Crystal record: LiNiMnO4 (Imma)

The starting structure is Materials Project mp-756366.

VASP relaxed the atoms and the lattice in PBE+U, with PBE PAW potentials (Li_sv, O, Mn_pv, Ni_pv), a 520 eV cutoff, Gaussian smearing of 0.05 eV, U = 3.9 eV on Mn d, U = 6.2 eV on Ni d and 6×6×6 k-points along the computed cell's own vectors. r2SCAN was run once at that geometry, with no U, from the same starting spins. The spins are collinear and spin–orbit coupling is left out, so no moment has an orbital part. An atom's moment is the part within a sphere round it, so the atoms' moments needn't add up to the cell's. In a test, such moments on V to Ni lay typically 0.2 to 0.4 μB from measured ordered moments. In a test, a search of spin orders like the one below ended with antiparallel spins for three in four known antiferromagnets, and with parallel ones for seven in eight ferromagnets.

Computing times, on virtual CPUs of a shared Intel Xeon server
Method | k-points | Work | Runs | Total CPU time
PBE+U (VASP) | 6×6×6 | 1 cell of 14 atoms, relaxed | 8 | 4.6 h
r2SCAN (VASP) | 6×6×6 | 1 cell of 14 atoms, fixed geometry | 1 | 50 min
A total includes any relaxation, mostly from another method's geometry, and further runs for band edges, spin states, other properties or references, whose cells and meshes can differ.

The PBE+U formation energy is against the pure elements, each relaxed by the same method but with no U on Mn or Ni. It includes the fitted corrections of Wang et al. (2021) that the Materials Project uses: −0.687 eV for each O, −1.668 eV for each Mn and −2.541 eV for each Ni. In a test on known compounds, such values lay typically 0.05 eV per atom from measured enthalpies, and over 0.18 in one case of ten. It doesn't show whether the crystal is stable against other compounds.

Property | Method and value
Net spin moment of the 14-atom cell | PBE+U gives 8.00 μB, r2SCAN gives 8.00 μB
Formation energy | PBE+U gives −1.725 eV/atom
Volume | PBE+U gives 9.97 Å³ per atom

In PBE+U the state given has parallel spins, and a gap at the computed k-points. Its spins started with sizes of 5 μB on Mn and 3 μB on Ni. The crystal was first relaxed from a start with parallel spins, and two other patterns of signs were then tried at that geometry. The first state is the one given. The nearest other had antiparallel spins that cancel, and lay 320 meV per atom of Mn or Ni above it. An order that wasn't tried may lie lower. The relaxation kept the symmetry of the atoms and their starting spins. Any distortions of under 0.02 Å were then averaged out.

The crystal is orthorhombic (Imma). Its 14-atom cell in fractional coordinates:
a, b, c = 5.872, 5.872, 5.872 Å; α, β, γ = 121.7°, 121.46°, 87.29°
Li 0.1172 0.8672 0.25
Li 0.8828 0.1328 0.75
O 0.2505 0.2767 0.5262
O 0.2549 0.7277 0.5272
O 0.7005 0.7277 0.9728
O 0.2505 0.7244 0.9738
O 0.7495 0.2756 0.0262
O 0.7451 0.2723 0.4728
O 0.2995 0.2723 0.0272
O 0.7495 0.7233 0.4738
Mn 0 0.5 0.5
Mn 0.5 0.5 0
Ni 0.5 0.5 0.5
Ni 0.5 0 0

Spin moments in μB, in the same order of atoms:
PBE+U: 0.00 0.00 −0.01 −0.18 −0.18 −0.01 −0.01 −0.18 −0.18 −0.01 3.13 3.13 1.26 1.26
r2SCAN: 0.00 0.00 0.09 −0.06 −0.06 0.09 0.09 −0.06 −0.06 0.09 2.91 2.91 0.94 0.94